BaCa8P6 (R-3)

This crystal was modelled from BaSr8As6 (R-3) by replacing Sr by Ca, then replacing As by P.

Structure relaxed by PBEsol in a DFT program. Also run on that structure: the hybrid HSE06. Relaxed separately: the machine-learned potential MACE-MPA-0 and r2SCAN.

Computing times, on virtual CPUs of a shared Intel Xeon server
Method | k-points | One run
PBEsol | 4×4×4 | 49 s on 1 CPU
r2SCAN | 4×4×4 | 38 s on 1 CPU
HSE06 | 2×2×2 | 82 s on 1 CPU
MACE-MPA-0 | n/a | under 1 s on 1 CPU
One run is the wall time to compute the 15-atom cell from scratch, at fixed geometry with those k-points, plus any analysis of its bands, orbitals and charges, which differs between methods.

The formation energy's elemental references include orthorhombic P.

{"space_group": "R-3 (No. 148, hexagonal axes)", "abc_angstrom": [8.089, 8.089, 21.521], "angles": [90, 90, 120], "sites": [["P", "18f", 0.0076, 0.3313, 0.2539], ["Ca", "6c", 0, 0, 0.3323], ["Ca", "18f", 0.0027, 0.3314, 0.1158], ["Ba", "3a", 0, 0, 0]]}

At 0 K, PBEsol finds no imaginary vibration at the zone centre.

Property | Method and value
Band gap (eV) | PBEsol gives 1.39, HSE06 gives 2.14, r2SCAN gives 1.86
Formation energy (eV/atom) | PBEsol gives −1.124, MACE-MPA-0 gives −1.123, r2SCAN gives −1.313
Volume per atom (Å³) | PBEsol gives 27.10, MACE-MPA-0 gives 27.95, r2SCAN gives 28.12
Mean static permittivity | PBEsol gives 16.5, r2SCAN gives 15.1
Bulk modulus (GPa) | MACE-MPA-0 gives 42, r2SCAN gives 43
Harmonic-mean electron mass (m_e) | r2SCAN gives 0.777
Harmonic-mean hole mass (m_e) | r2SCAN gives 0.77
Long-wavelength refractive index | PBEsol gives 2.70, r2SCAN gives 2.51
Shear modulus (GPa) | MACE-MPA-0 gives 23, r2SCAN gives 23
Debye temperature from elasticity (K) | MACE-MPA-0 gives 327, r2SCAN gives 327

In PBEsol the gap is indirect; the valence edge is mainly P p.